Relaxed structures: WMoO6

A uniaxial stress strained WMoO6 along [0001]. Positive strain is tensile. The atoms and the rest of the lattice relaxed, so that the only stress is the imposed one.

WMoO6 (R3m), relaxed in AM05 (VASP):
{"group": "R3m", "cell": {"a": 5.401, "c": 13.324}, "sites": [["Mo", "3a", 0, 0, 0.4967], ["O", "9b", 0.0029, 0.5015, 0.2667], ["O", "9b", 0.1669, 0.3338, 0.1005], ["W", "3a", 0, 0, 0.9977]]}

WMoO6 (R3m), relaxed in mBEEF (VASP):
{"group": "R3m", "cell": {"a": 5.409, "c": 13.427}, "sites": [["Mo", "3a", 0, 0, 0.5052], ["O", "9b", 0.0011, 0.5005, 0.2322], ["O", "9b", 0.1671, 0.3343, 0.0658], ["W", "3a", 0, 0, 0.0045]]}

WMoO6 (R3m), relaxed in ωB97X (VASP):
{"group": "R3m", "cell": {"a": 5.404, "c": 13.49}, "sites": [["Mo", "3a", 0, 0, 0.4931], ["O", "9b", 0.0011, 0.5006, 0.2679], ["O", "9b", 0.1677, 0.3354, 0.1018], ["W", "3a", 0, 0, 0.9939]]}

WMoO6 (R3m), -1% uniaxial strain along [0001], relaxed in HSE06 (our DFT code):
{"group": "R3m", "cell": {"a": 5.401, "c": 13.219}, "sites": [["Mo", "3a", 0, 0, 0.5048], ["O", "9b", 0.0011, 0.5005, 0.2322], ["O", "9b", 0.1673, 0.3345, 0.066], ["W", "3a", 0, 0, 0.0043]]}

WMoO6 (R3m), -1% uniaxial strain along [0001], relaxed in PBEsol (our DFT code):
{"group": "R3m", "cell": {"a": 5.414, "c": 13.172}, "sites": [["Mo", "3a", 0, 0, 0.5027], ["O", "9b", 0.1671, 0.3342, 0.5663], ["O", "9b", 0.1679, 0.3358, 0.0666], ["W", "3a", 0, 0, 0.0024]]}

WMoO6 (R3m), -1% uniaxial strain along [0001], relaxed in r2SCAN (our DFT code):
{"group": "R3m", "cell": {"a": 5.419, "c": 13.237}, "sites": [["Mo", "3a", 0, 0, 0.5042], ["O", "9b", 0.1669, 0.3339, 0.5659], ["O", "9b", 0.1676, 0.3351, 0.0661], ["W", "3a", 0, 0, 0.0037]]}

WMoO6 (R3m), -1% uniaxial strain along [0001], relaxed in AM05 (VASP):
{"group": "R3m", "cell": {"a": 5.418, "c": 13.191}, "sites": [["Mo", "3a", 0, 0, 0.5031], ["O", "9b", 0.0008, 0.5004, 0.2329], ["O", "9b", 0.168, 0.3359, 0.0667], ["W", "3a", 0, 0, 0.0021]]}

WMoO6 (R3m), -1% uniaxial strain along [0001], relaxed in mBEEF (VASP):
{"group": "R3m", "cell": {"a": 5.424, "c": 13.293}, "sites": [["Mo", "3a", 0, 0, 0.495], ["O", "9b", 0.0007, 0.5003, 0.2674], ["O", "9b", 0.1673, 0.3347, 0.1011], ["W", "3a", 0, 0, 0.9958]]}

WMoO6 (R3m), -1% uniaxial strain along [0001], relaxed in ωB97X (VASP):
{"group": "R3m", "cell": {"a": 5.42, "c": 13.356}, "sites": [["Mo", "3a", 0, 0, 0.4933], ["O", "9b", 0.0008, 0.5004, 0.2678], ["O", "9b", 0.1678, 0.3357, 0.1018], ["W", "3a", 0, 0, 0.9941]]}

WMoO6 (R3m), +1% uniaxial strain along [0001], relaxed in HSE06 (our DFT code):
{"group": "R3m", "cell": {"a": 5.37, "c": 13.486}, "sites": [["Mo", "3a", 0, 0, 0.5052], ["O", "9b", 0.0005, 0.5003, 0.2321], ["O", "9b", 0.1675, 0.3351, 0.0659], ["W", "3a", 0, 0, 0.0047]]}

WMoO6 (R3m), +1% uniaxial strain along [0001], relaxed in PBEsol (our DFT code):
{"group": "R3m", "cell": {"a": 5.38, "c": 13.439}, "sites": [["Mo", "3a", 0, 0, 0.4968], ["O", "9b", 0.0015, 0.5007, 0.7672], ["O", "9b", 0.0031, 0.5015, 0.2669], ["W", "3a", 0, 0, 0.9972]]}

WMoO6 (R3m), +1% uniaxial strain along [0001], relaxed in r2SCAN (our DFT code):
{"group": "R3m", "cell": {"a": 5.387, "c": 13.505}, "sites": [["Mo", "3a", 0, 0, 0.5046], ["O", "9b", 0.1672, 0.3344, 0.5657], ["O", "9b", 0.1678, 0.3357, 0.066], ["W", "3a", 0, 0, 0.0042]]}

WMoO6 (R3m), +1% uniaxial strain along [0001], relaxed in AM05 (VASP):
{"group": "R3m", "cell": {"a": 5.384, "c": 13.457}, "sites": [["Mo", "3a", 0, 0, 0.4965], ["O", "9b", 0.0032, 0.5016, 0.2668], ["O", "9b", 0.1667, 0.3334, 0.1006], ["W", "3a", 0, 0, 0.9975]]}

WMoO6 (R3m), +1% uniaxial strain along [0001], relaxed in mBEEF (VASP):
{"group": "R3m", "cell": {"a": 5.395, "c": 13.561}, "sites": [["Mo", "3a", 0, 0, 0.5055], ["O", "9b", 0.0008, 0.5004, 0.2321], ["O", "9b", 0.1673, 0.3345, 0.0658], ["W", "3a", 0, 0, 0.0047]]}

WMoO6 (R3m), +1% uniaxial strain along [0001], relaxed in ωB97X (VASP):
{"group": "R3m", "cell": {"a": 5.389, "c": 13.626}, "sites": [["Mo", "3a", 0, 0, 0.493], ["O", "9b", 0.0014, 0.5007, 0.2679], ["O", "9b", 0.1675, 0.3351, 0.1019], ["W", "3a", 0, 0, 0.9937]]}

WMoO6 (R3m), +2% uniaxial strain along [0001], relaxed in HSE06 (our DFT code):
{"group": "R3m", "cell": {"a": 5.356, "c": 13.62}, "sites": [["Mo", "3a", 0, 0, 0.4946], ["O", "9b", 0.002, 0.501, 0.2675], ["O", "9b", 0.1668, 0.3336, 0.1013], ["W", "3a", 0, 0, 0.9951]]}

WMoO6 (R3m), +2% uniaxial strain along [0001], relaxed in PBEsol (our DFT code):
{"group": "R3m", "cell": {"a": 5.364, "c": 13.572}, "sites": [["Mo", "3a", 0, 0, 0.5034], ["O", "9b", 0.1675, 0.3351, 0.5661], ["O", "9b", 0.1683, 0.3367, 0.0664], ["W", "3a", 0, 0, 0.0031]]}

WMoO6 (R3m), +2% uniaxial strain along [0001], relaxed in r2SCAN (our DFT code):
{"group": "R3m", "cell": {"a": 5.372, "c": 13.639}, "sites": [["Mo", "3a", 0, 0, 0.5048], ["O", "9b", 0.1673, 0.3347, 0.5657], ["O", "9b", 0.168, 0.3359, 0.0659], ["W", "3a", 0, 0, 0.0044]]}

WMoO6 (R3m), +2% uniaxial strain along [0001], relaxed in AM05 (VASP):
{"group": "R3m", "cell": {"a": 5.368, "c": 13.59}, "sites": [["Mo", "3a", 0, 0, 0.4962], ["O", "9b", 0.0002, 0.5001, 0.7674], ["O", "9b", 0.0035, 0.5017, 0.2669], ["W", "3a", 0, 0, 0.9972]]}

WMoO6 (R3m), +2% uniaxial strain along [0001], relaxed in mBEEF (VASP):
{"group": "R3m", "cell": {"a": 5.381, "c": 13.695}, "sites": [["Mo", "3a", 0, 0, 0.5057], ["O", "9b", 0.0006, 0.5003, 0.232], ["O", "9b", 0.1674, 0.3347, 0.0657], ["W", "3a", 0, 0, 0.005]]}

WMoO6 (R3m), +2% uniaxial strain along [0001], relaxed in ωB97X (VASP):
{"group": "R3m", "cell": {"a": 5.374, "c": 13.76}, "sites": [["Mo", "3a", 0, 0, 0.4928], ["O", "9b", 0.0017, 0.5009, 0.268], ["O", "9b", 0.1674, 0.3348, 0.102], ["W", "3a", 0, 0, 0.9935]]}

WMoO6 (R3m), +2% uniaxial strain along [0001], other dimensions held, relaxed in HSE06 (our DFT code):
{"group": "R3m", "cell": {"a": 5.386, "c": 13.62}, "sites": [["Mo", "3a", 0, 0, 0.5057], ["O", "9b", 0.0015, 0.5008, 0.2319], ["O", "9b", 0.167, 0.334, 0.0657], ["W", "3a", 0, 0, 0.0052]]}

WMoO6 (R3m), +2% uniaxial strain along [0001], other dimensions held, relaxed in PBEsol (our DFT code):
{"group": "R3m", "cell": {"a": 5.397, "c": 13.572}, "sites": [["Mo", "3a", 0, 0, 0.4963], ["O", "9b", 0.0005, 0.5002, 0.7673], ["O", "9b", 0.002, 0.501, 0.2671], ["W", "3a", 0, 0, 0.9967]]}

WMoO6 (R3m), +2% uniaxial strain along [0001], other dimensions held, relaxed in r2SCAN (our DFT code):
{"group": "R3m", "cell": {"a": 5.402, "c": 13.639}, "sites": [["Mo", "3a", 0, 0, 0.4949], ["O", "9b", 0.0001, 0.5001, 0.7677], ["O", "9b", 0.0013, 0.5007, 0.2676], ["W", "3a", 0, 0, 0.9954]]}

WMoO6 (R3m), +2% uniaxial strain along [0001], other dimensions held, relaxed in AM05 (VASP):
{"group": "R3m", "cell": {"a": 5.401, "c": 13.59}, "sites": [["Mo", "3a", 0, 0, 0.4959], ["O", "9b", 0.0022, 0.5011, 0.267], ["O", "9b", 0.1672, 0.3344, 0.1008], ["W", "3a", 0, 0, 0.9969]]}

WMoO6 (R3m), +2% uniaxial strain along [0001], other dimensions held, relaxed in mBEEF (VASP):
{"group": "R3m", "cell": {"a": 5.409, "c": 13.695}, "sites": [["Mo", "3a", 0, 0, 0.506], ["O", "9b", 0.0017, 0.5009, 0.2319], ["O", "9b", 0.1668, 0.3336, 0.0656], ["W", "3a", 0, 0, 0.0053]]}

WMoO6 (R3m), +2% uniaxial strain along [0001], other dimensions held, relaxed in ωB97X (VASP):
{"group": "R3m", "cell": {"a": 5.404, "c": 13.76}, "sites": [["Mo", "3a", 0, 0, 0.4926], ["O", "9b", 0.0004, 0.5002, 0.2681], ["O", "9b", 0.168, 0.3361, 0.102], ["W", "3a", 0, 0, 0.9934]]}
